Relaxed structures from a DFT study of Te on Si's site in MoSi2 (P6222)

They can include metastable forms and reference structures, such as a clean host or a free molecule. Learned potentials proposed many of the starting structures, and made any amorphous part.

A periodic cell (Mo24Si47Te, charge +1, net moment 1 μB), relaxed in HSE06:
72
Lattice="0 -7.9397 -6.5772 0 -7.9397 6.5772 -9.1679 0 -6.5772" pbc="T T T"
Si -8.027 -8.604 -10.95
Mo -8.021 -9.919 -8.77
Si -5.713 -8.586 -8.771
Si -8.045 -7.283 -8.767
Mo -5.725 -5.949 -8.763
Si -8.004 -4.618 -8.76
Te -9.162 -14.587 -6.579
Si -6.784 -13.16 -6.565
Si -6.864 -10.593 -6.58
Si -4.6 -9.238 -6.586
Mo -6.879 -7.941 -6.576
Mo -2.333 -7.943 -6.582
Si -4.587 -6.65 -6.581
Si -9.164 -6.649 -6.579
Si -6.881 -5.266 -6.582
Mo -4.593 -3.961 -6.569
Si -6.858 -2.669 -6.582
Si -5.706 -15.225 -4.383
Si -5.732 -12.55 -4.363
Si -7.997 -11.264 -4.383
Si -3.418 -11.252 -4.389
Mo -5.724 -9.918 -4.388
Mo -1.15 -9.934 -4.381
Si -8.041 -8.623 -4.423
Si -3.475 -8.606 -4.387
Si -5.714 -7.291 -4.392
Mo -8.019 -5.952 -4.402
Mo -3.435 -5.955 -4.384
Si -5.749 -4.616 -4.386
Si -1.175 -4.61 -4.364
Si -8.003 -3.314 -4.386
Si -3.429 -3.313 -4.383
Mo -5.731 -1.985 -4.38
Mo -7.995 -13.857 -4.335
Si -1.213 -7.34 -4.256
Si -7.962 -7.341 -2.324
Si -3.476 -15.227 -2.204
Mo -1.172 -13.881 -2.235
Si -3.435 -12.553 -2.211
Si -5.759 -11.256 -2.192
Si -1.178 -11.262 -2.198
Mo -8.035 -9.929 -2.208
Mo -3.438 -9.929 -2.193
Si -5.683 -8.61 -2.192
Si -1.126 -8.623 -2.158
Si -3.461 -7.291 -2.185
Mo -5.73 -5.957 -2.2
Mo -1.163 -5.952 -2.171
Si -7.983 -4.605 -2.211
Si -3.417 -4.62 -2.19
Si -5.748 -3.316 -2.193
Si -1.178 -3.32 -2.193
Mo -3.442 -1.985 -2.199
Si -2.387 -13.156 -0.014
Mo -0.004 -11.89 -0.008
Si -2.285 -10.596 -0.001
Si -4.575 -9.246 0.006
Si -0.008 -9.232 -0.006
Mo -6.818 -7.976 -0.017
Mo -2.283 -7.943 0.009
Si -4.566 -6.653 0.002
Si -2.305 -5.27 0.002
Mo -4.575 -3.963 0.001
Mo -0.003 -3.966 0.004
Si -2.3 -2.667 -0.004
Si -0.006 -1.436 -0.002
Mo -1.146 -9.924 2.185
Si -3.454 -8.588 2.193
Si -1.131 -7.289 2.188
Mo -3.448 -5.951 2.188
Si -1.172 -4.617 2.183
Si -1.14 -8.611 4.37

A periodic cell (Mo24Si47Te), relaxed in HSE06:
72
Lattice="0 -7.9397 -6.5772 0 -7.9397 6.5772 -9.1679 0 -6.5772" pbc="T T T"
Si -8.013 -8.603 -10.97
Mo -8.014 -9.919 -8.779
Si -5.714 -8.582 -8.789
Si -8.045 -7.277 -8.777
Mo -5.722 -5.951 -8.774
Si -8.01 -4.608 -8.767
Te -9.152 -14.588 -6.565
Si -6.767 -13.186 -6.56
Mo -9.163 -11.89 -6.601
Si -6.857 -10.599 -6.591
Si -4.596 -9.235 -6.598
Mo -6.875 -7.944 -6.584
Mo -2.335 -7.931 -6.609
Si -9.162 -6.657 -6.587
Si -4.58 -6.651 -6.594
Si -6.876 -5.266 -6.592
Mo -9.166 -3.968 -6.58
Si -6.844 -2.671 -6.606
Si -9.148 -1.441 -6.594
Si -5.716 -15.218 -4.424
Si -5.739 -12.552 -4.374
Si -7.988 -11.265 -4.392
Si -3.412 -11.254 -4.403
Mo -5.712 -9.913 -4.394
Mo -1.143 -9.939 -4.394
Si -8.042 -8.621 -4.424
Si -3.467 -8.608 -4.403
Si -5.708 -7.292 -4.399
Mo -8.015 -5.955 -4.409
Mo -3.426 -5.956 -4.395
Si -5.745 -4.616 -4.396
Si -1.17 -4.606 -4.363
Si -7.997 -3.311 -4.397
Si -3.425 -3.315 -4.391
Mo -5.724 -1.99 -4.381
Mo -8.002 -13.81 -4.29
Si -1.207 -7.335 -4.261
Mo -1.165 -13.888 -2.251
Si -7.952 -7.353 -2.325
Si -3.479 -15.23 -2.222
Si -3.43 -12.555 -2.222
Si -5.756 -11.259 -2.208
Si -1.168 -11.271 -2.208
Mo -8.055 -9.946 -2.234
Mo -3.416 -9.937 -2.211
Si -5.666 -8.624 -2.208
Si -1.117 -8.63 -2.171
Si -3.45 -7.294 -2.193
Mo -5.713 -5.954 -2.212
Mo -1.176 -5.962 -2.166
Si -7.971 -4.612 -2.216
Si -3.415 -4.623 -2.199
Si -5.739 -3.317 -2.201
Si -1.173 -3.319 -2.203
Mo -3.438 -1.984 -2.204
Mo -6.75 -8.022 -0.093
Si -2.372 -13.166 -0.023
Mo -4.588 -11.904 -0.002
Si -2.279 -10.601 -0.014
Si -4.563 -9.248 -0.011
Si 0 -9.231 -0.016
Mo -2.269 -7.949 0
Si -4.561 -6.665 -0.008
Si -2.302 -5.274 -0.006
Mo -4.568 -3.965 -0.008
Si -2.299 -2.669 -0.017
Mo -1.15 -9.925 2.168
Si -3.452 -8.589 2.179
Si -1.126 -7.293 2.184
Mo -3.442 -5.948 2.185
Si -1.169 -4.618 2.175
Si -1.134 -8.613 4.369

A periodic cell (Mo24Si47Te, net moment 2 μB), relaxed in HSE06:
72
Lattice="0 -7.9397 -6.5772 0 -7.9397 6.5772 -9.1679 0 -6.5772" pbc="T T T"
Si -8.027 -8.591 -10.954
Mo -8.011 -9.913 -8.78
Si -5.705 -8.578 -8.777
Si -8.04 -7.278 -8.768
Mo -5.719 -5.94 -8.765
Si -7.995 -4.611 -8.766
Te -9.159 -14.552 -6.61
Si -6.785 -13.135 -6.568
Si -6.854 -10.581 -6.585
Si -4.592 -9.226 -6.591
Mo -6.873 -7.934 -6.581
Mo -2.331 -7.934 -6.576
Si -9.158 -6.643 -6.583
Si -4.576 -6.637 -6.588
Si -6.874 -5.255 -6.588
Mo -9.166 -3.959 -6.576
Si -6.855 -2.658 -6.587
Mo -9.134 -11.857 -6.548
Si -5.705 -15.215 -4.387
Si -5.723 -12.54 -4.369
Si -7.986 -11.251 -4.385
Si -3.415 -11.241 -4.393
Mo -5.717 -9.901 -4.392
Mo -1.145 -9.927 -4.39
Si -8.033 -8.615 -4.43
Si -3.467 -8.593 -4.392
Si -5.708 -7.278 -4.397
Mo -8.004 -5.943 -4.415
Mo -3.428 -5.945 -4.387
Si -5.745 -4.607 -4.391
Si -1.165 -4.599 -4.368
Si -7.998 -3.311 -4.389
Si -3.424 -3.305 -4.39
Mo -5.728 -1.974 -4.389
Mo -7.984 -13.865 -4.335
Si -1.192 -7.331 -4.265
Mo -1.172 -13.91 -2.298
Si -7.976 -7.334 -2.337
Si -3.467 -15.217 -2.213
Si -3.425 -12.547 -2.224
Si -1.17 -11.263 -2.192
Si -5.751 -11.241 -2.198
Mo -8.025 -9.925 -2.21
Mo -3.437 -9.914 -2.198
Si -5.681 -8.598 -2.195
Si -1.123 -8.62 -2.162
Si -3.457 -7.281 -2.19
Mo -5.727 -5.947 -2.205
Mo -1.159 -5.941 -2.175
Si -7.994 -4.599 -2.205
Si -3.412 -4.609 -2.196
Si -5.75 -3.306 -2.198
Si -1.173 -3.311 -2.197
Mo -3.438 -1.977 -2.202
Si -2.379 -13.146 -0.028
Mo -4.59 -11.892 0.004
Si -2.276 -10.59 -0.004
Si -4.573 -9.24 -0.002
Si -0.002 -9.224 -0.01
Mo -6.824 -7.959 -0.015
Mo -2.281 -7.934 0.003
Si -4.568 -6.642 -0.007
Si -2.301 -5.257 -0.005
Mo -4.565 -3.947 -0.007
Si -2.293 -2.661 -0.006
Si -0.005 -1.421 -0.007
Mo -1.153 -9.912 2.189
Si -3.454 -8.576 2.188
Si -1.132 -7.29 2.175
Mo -3.462 -5.938 2.164
Si -1.171 -4.608 2.176
Si -1.13 -8.601 4.364

A periodic cell (Mo24Si47Te, charge +2), relaxed in DD-RSH-CAM:
72
Lattice="0 -7.9397 -6.5772 0 -7.9397 6.5772 -9.1679 0 -6.5772" pbc="T T T"
Si -8.024 -8.609 -10.941
Mo -8.031 -9.929 -8.767
Si -5.711 -8.591 -8.77
Si -8.047 -7.289 -8.762
Mo -5.729 -5.954 -8.766
Si -7.996 -4.617 -8.758
Te -9.16 -14.593 -6.581
Si -6.789 -13.15 -6.566
Mo -9.167 -11.893 -6.572
Si -6.864 -10.594 -6.579
Si -4.601 -9.246 -6.586
Mo -2.316 -7.955 -6.575
Mo -6.875 -7.941 -6.577
Si -9.159 -6.646 -6.58
Si -4.586 -6.649 -6.58
Si -6.88 -5.268 -6.58
Mo -9.166 -3.971 -6.573
Mo -4.591 -3.961 -6.572
Si -6.859 -2.671 -6.576
Si -5.703 -15.23 -4.378
Mo -7.993 -13.88 -4.352
Si -5.725 -12.552 -4.364
Si -7.999 -11.259 -4.379
Si -3.419 -11.253 -4.388
Mo -5.729 -9.923 -4.389
Mo -1.154 -9.916 -4.382
Si -8.037 -8.621 -4.426
Si -3.481 -8.602 -4.384
Si -5.716 -7.287 -4.393
Mo -3.439 -5.956 -4.386
Mo -8.022 -5.948 -4.406
Si -5.749 -4.618 -4.385
Si -1.177 -4.609 -4.366
Si -8.005 -3.317 -4.386
Si -3.428 -3.314 -4.385
Mo -5.733 -1.985 -4.385
Si -1.216 -7.335 -4.257
Si -7.965 -7.335 -2.33
Si -3.477 -15.23 -2.203
Mo -1.179 -13.885 -2.237
Si -3.438 -12.556 -2.213
Si -5.757 -11.256 -2.19
Si -1.181 -11.261 -2.199
Mo -8.018 -9.918 -2.199
Mo -3.441 -9.928 -2.195
Si -5.683 -8.602 -2.193
Si -1.128 -8.62 -2.154
Si -3.462 -7.289 -2.186
Mo -5.735 -5.957 -2.196
Mo -1.15 -5.948 -2.179
Si -7.988 -4.609 -2.212
Si -3.415 -4.62 -2.192
Si -5.751 -3.317 -2.193
Si -1.175 -3.318 -2.192
Mo -3.441 -1.987 -2.199
Si -2.391 -13.155 -0.015
Si -2.284 -10.595 -0.001
Si -4.577 -9.246 0.006
Si -0.007 -9.234 -0.003
Mo -6.846 -7.956 0.004
Mo -2.288 -7.942 0.006
Si -4.564 -6.649 -0.001
Si -2.301 -5.268 -0.002
Mo -4.572 -3.96 0.002
Si -2.293 -2.672 -0.002
Si -0.011 -1.434 -0.004
Mo -1.143 -9.925 2.185
Si -3.453 -8.589 2.194
Si -1.133 -7.287 2.181
Mo -3.446 -5.951 2.18
Si -1.17 -4.616 2.18
Si -1.139 -8.608 4.363

A periodic cell (Mo24Si47Te, charge +1, net moment 1 μB), relaxed in DD-RSH-CAM:
72
Lattice="0 -7.9397 -6.5772 0 -7.9397 6.5772 -9.1679 0 -6.5772" pbc="T T T"
Si -8.025 -8.605 -10.949
Mo -8.02 -9.919 -8.77
Si -5.714 -8.587 -8.771
Si -8.044 -7.283 -8.767
Mo -5.726 -5.949 -8.764
Si -8.004 -4.618 -8.76
Te -9.161 -14.587 -6.581
Si -6.784 -13.161 -6.565
Si -6.864 -10.592 -6.58
Si -4.601 -9.24 -6.586
Mo -6.879 -7.942 -6.575
Mo -2.339 -7.946 -6.577
Si -9.163 -6.648 -6.579
Si -4.588 -6.649 -6.581
Si -6.881 -5.268 -6.582
Mo -4.594 -3.961 -6.567
Si -6.858 -2.668 -6.582
Si -5.706 -15.224 -4.382
Si -5.73 -12.55 -4.363
Si -7.999 -11.264 -4.383
Si -3.418 -11.251 -4.388
Mo -5.725 -9.918 -4.389
Mo -1.151 -9.934 -4.381
Si -8.04 -8.624 -4.423
Si -3.475 -8.607 -4.386
Si -5.716 -7.29 -4.392
Mo -8.019 -5.951 -4.404
Mo -3.436 -5.955 -4.386
Si -5.747 -4.617 -4.386
Si -1.174 -4.612 -4.365
Si -8.004 -3.313 -4.385
Si -3.43 -3.313 -4.383
Mo -5.731 -1.985 -4.382
Mo -7.993 -13.86 -4.336
Si -1.215 -7.341 -4.257
Si -7.96 -7.341 -2.325
Si -3.475 -15.226 -2.203
Mo -1.174 -13.877 -2.241
Si -3.437 -12.553 -2.211
Si -5.758 -11.255 -2.192
Si -1.177 -11.261 -2.198
Mo -8.034 -9.93 -2.208
Mo -3.438 -9.929 -2.193
Si -5.684 -8.61 -2.192
Si -1.127 -8.624 -2.157
Si -3.46 -7.29 -2.185
Mo -5.73 -5.956 -2.2
Mo -1.162 -5.951 -2.172
Si -7.985 -4.607 -2.211
Si -3.418 -4.621 -2.19
Si -5.747 -3.316 -2.193
Si -1.177 -3.319 -2.193
Mo -3.442 -1.985 -2.2
Si -2.388 -13.157 -0.016
Mo -0.005 -11.886 -0.005
Si -2.285 -10.594 -0.002
Si -4.575 -9.248 0.005
Si -0.008 -9.233 -0.006
Mo -6.817 -7.974 -0.012
Mo -2.282 -7.942 0.011
Si -4.565 -6.651 0.001
Si -2.305 -5.271 0.001
Mo -4.574 -3.963 0.002
Mo -0.003 -3.968 0.006
Si -2.299 -2.667 -0.003
Si -0.007 -1.438 -0.002
Mo -1.147 -9.923 2.184
Si -3.453 -8.589 2.194
Si -1.132 -7.288 2.188
Mo -3.449 -5.951 2.187
Si -1.17 -4.617 2.182
Si -1.141 -8.61 4.371

A periodic cell (Mo24Si47Te), relaxed in DD-RSH-CAM:
72
Lattice="0 -7.9397 -6.5772 0 -7.9397 6.5772 -9.1679 0 -6.5772" pbc="T T T"
Si -8.018 -8.602 -10.967
Mo -8.006 -9.915 -8.781
Si -5.712 -8.585 -8.785
Si -8.042 -7.279 -8.779
Mo -5.723 -5.949 -8.775
Si -8.007 -4.616 -8.769
Te -9.153 -14.588 -6.583
Si -6.77 -13.179 -6.568
Si -6.855 -10.598 -6.59
Si -4.597 -9.233 -6.596
Mo -6.877 -7.946 -6.583
Mo -2.356 -7.936 -6.596
Si -9.159 -6.656 -6.588
Si -4.583 -6.651 -6.594
Si -6.876 -5.267 -6.594
Mo -9.166 -3.968 -6.581
Si -6.848 -2.672 -6.601
Si -9.159 -1.439 -6.588
Si -5.705 -15.22 -4.407
Si -5.731 -12.549 -4.375
Si -7.99 -11.268 -4.395
Si -3.411 -11.253 -4.401
Mo -5.712 -9.914 -4.396
Mo -1.14 -9.95 -4.389
Si -8.039 -8.626 -4.428
Si -3.465 -8.612 -4.401
Si -5.708 -7.294 -4.401
Mo -8.011 -5.956 -4.414
Mo -3.428 -5.955 -4.394
Si -5.742 -4.617 -4.397
Si -1.168 -4.613 -4.371
Si -7.996 -3.313 -4.395
Si -3.424 -3.315 -4.392
Mo -5.723 -1.988 -4.39
Mo -7.992 -13.833 -4.317
Si -1.208 -7.345 -4.266
Mo -1.165 -13.876 -2.26
Si -7.951 -7.35 -2.328
Si -3.472 -15.224 -2.215
Si -3.428 -12.554 -2.222
Si -5.756 -11.258 -2.206
Si -1.169 -11.267 -2.208
Mo -8.048 -9.945 -2.227
Mo -3.425 -9.935 -2.205
Si -5.673 -8.622 -2.204
Si -1.117 -8.631 -2.171
Si -3.451 -7.295 -2.194
Mo -5.715 -5.957 -2.214
Mo -1.171 -5.959 -2.173
Si -7.974 -4.611 -2.218
Si -3.413 -4.624 -2.2
Si -5.74 -3.317 -2.202
Si -1.174 -3.321 -2.203
Mo -3.439 -1.985 -2.208
Mo -6.769 -8.001 -0.053
Si -2.378 -13.165 -0.029
Mo -4.588 -11.904 -0.001
Mo -0.001 -11.884 -0.023
Si -2.277 -10.6 -0.014
Si -4.564 -9.248 -0.009
Si -0.002 -9.232 -0.018
Mo -2.268 -7.945 0.003
Si -4.556 -6.659 -0.009
Si -2.301 -5.274 -0.006
Mo -4.566 -3.968 -0.009
Si -2.298 -2.666 -0.013
Mo -1.146 -9.924 2.173
Si -3.448 -8.588 2.183
Si -1.123 -7.293 2.183
Mo -3.446 -5.952 2.183
Si -1.166 -4.618 2.172
Si -1.135 -8.611 4.371

A periodic cell (Mo24Si47Te, net moment 2 μB), relaxed in DD-RSH-CAM:
72
Lattice="0 -7.9397 -6.5772 0 -7.9397 6.5772 -9.1679 0 -6.5772" pbc="T T T"
Si -8.025 -8.591 -10.954
Mo -8.01 -9.914 -8.78
Si -5.705 -8.58 -8.777
Si -8.04 -7.278 -8.768
Mo -5.72 -5.941 -8.766
Si -7.996 -4.611 -8.765
Te -9.157 -14.555 -6.607
Si -6.784 -13.137 -6.567
Mo -9.138 -11.858 -6.551
Si -6.854 -10.58 -6.586
Si -4.592 -9.228 -6.592
Mo -6.873 -7.933 -6.58
Mo -2.334 -7.937 -6.573
Si -9.158 -6.642 -6.584
Si -4.577 -6.636 -6.588
Si -6.875 -5.257 -6.589
Mo -9.167 -3.962 -6.574
Si -6.855 -2.657 -6.588
Si -5.706 -15.214 -4.386
Si -5.721 -12.54 -4.369
Si -7.988 -11.25 -4.384
Si -3.415 -11.24 -4.394
Mo -5.717 -9.901 -4.394
Mo -1.143 -9.927 -4.392
Si -8.032 -8.616 -4.431
Si -3.467 -8.594 -4.391
Si -5.709 -7.278 -4.397
Mo -8.005 -5.942 -4.417
Mo -3.428 -5.945 -4.388
Si -5.744 -4.608 -4.391
Si -1.165 -4.6 -4.368
Si -7.998 -3.31 -4.389
Si -3.426 -3.304 -4.39
Mo -5.729 -1.975 -4.39
Mo -7.985 -13.864 -4.336
Si -1.195 -7.331 -4.265
Mo -1.172 -13.902 -2.295
Si -7.974 -7.334 -2.337
Si -3.466 -15.215 -2.211
Si -3.428 -12.547 -2.223
Si -1.169 -11.259 -2.194
Si -5.75 -11.241 -2.198
Mo -8.026 -9.924 -2.211
Mo -3.438 -9.914 -2.199
Si -5.682 -8.599 -2.195
Si -1.124 -8.621 -2.162
Si -3.456 -7.281 -2.19
Mo -5.726 -5.948 -2.206
Mo -1.158 -5.939 -2.176
Si -7.994 -4.601 -2.206
Si -3.413 -4.61 -2.196
Si -5.749 -3.306 -2.198
Si -1.172 -3.31 -2.197
Mo -3.437 -1.977 -2.203
Si -2.381 -13.148 -0.029
Mo -4.59 -11.893 0.007
Si -2.277 -10.588 -0.005
Si -4.573 -9.242 -0.003
Si -0.003 -9.225 -0.011
Mo -6.82 -7.958 -0.013
Mo -2.28 -7.935 0.006
Si -4.566 -6.641 -0.007
Si -2.302 -5.259 -0.005
Mo -4.564 -3.947 -0.005
Si -2.292 -2.66 -0.007
Si -0.005 -1.423 -0.008
Mo -1.153 -9.912 2.186
Si -3.453 -8.576 2.188
Si -1.133 -7.288 2.176
Mo -3.462 -5.939 2.164
Si -1.17 -4.608 2.175
Si -1.132 -8.6 4.364
